Relaxed structures: CGeSi4

A uniaxial stress strained CGeSi4 along [100]. Positive strain is tensile. Indices refer to the conventional cell of the ordered crystal (Imm2). On the tetragonal axes of the simpler crystal in which Si and Ge aren't told apart, [100] is of the type <100>. The atoms and the rest of the lattice relaxed, so that the only stress is the imposed one.

CGeSi4 (Imm2), -3% uniaxial strain along [100], relaxed in PBEsol (VASP):
{"group": "Imm2", "cell": {"a": 3.479, "b": 3.621, "c": 15.65}, "sites": [["C", "2a", 0, 0, 0.8343], ["Ge", "2a", 0, 0, 0.1775], ["Si", "2a", 0, 0, 0.4913], ["Si", "2b", 0, 0.5, 0.271], ["Si", "2b", 0, 0.5, 0.58], ["Si", "2b", 0, 0.5, 0.8958]]}

CGeSi4 (Imm2), -1.5% uniaxial strain along [100], relaxed in PBEsol (VASP):
{"group": "Imm2", "cell": {"a": 3.533, "b": 3.606, "c": 15.572}, "sites": [["C", "2b", 0, 0.5, 0.8341], ["Ge", "2b", 0, 0.5, 0.1767], ["Si", "2a", 0, 0, 0.2711], ["Si", "2a", 0, 0, 0.5807], ["Si", "2a", 0, 0, 0.8966], ["Si", "2b", 0, 0.5, 0.4907]]}

CGeSi4 (Imm2), +1.5% uniaxial strain along [100], relaxed in PBEsol (VASP):
{"group": "Imm2", "cell": {"a": 3.58, "b": 3.641, "c": 15.439}, "sites": [["C", "2a", 0, 0, 0.1659], ["Ge", "2a", 0, 0, 0.8247], ["Si", "2a", 0, 0, 0.5107], ["Si", "2b", 0, 0.5, 0.228], ["Si", "2b", 0, 0.5, 0.6024], ["Si", "2b", 0, 0.5, 0.9182]]}

CGeSi4 (Imm2), +3% uniaxial strain along [100], relaxed in PBEsol (VASP):
{"group": "Imm2", "cell": {"a": 3.566, "b": 3.694, "c": 15.371}, "sites": [["C", "2a", 0, 0, 0.1659], ["Ge", "2a", 0, 0, 0.8254], ["Si", "2a", 0, 0, 0.5114], ["Si", "2b", 0, 0.5, 0.2274], ["Si", "2b", 0, 0.5, 0.6021], ["Si", "2b", 0, 0.5, 0.9178]]}

CGeSi4 (Imm2), +3% uniaxial strain along [100], other dimensions held, relaxed in PBEsol (VASP):
{"group": "Imm2", "cell": {"a": 3.593, "b": 3.694, "c": 15.506}, "sites": [["C", "2a", 0, 0, 0.1658], ["Ge", "2a", 0, 0, 0.8252], ["Si", "2a", 0, 0, 0.511], ["Si", "2b", 0, 0.5, 0.228], ["Si", "2b", 0, 0.5, 0.6019], ["Si", "2b", 0, 0.5, 0.918]]}
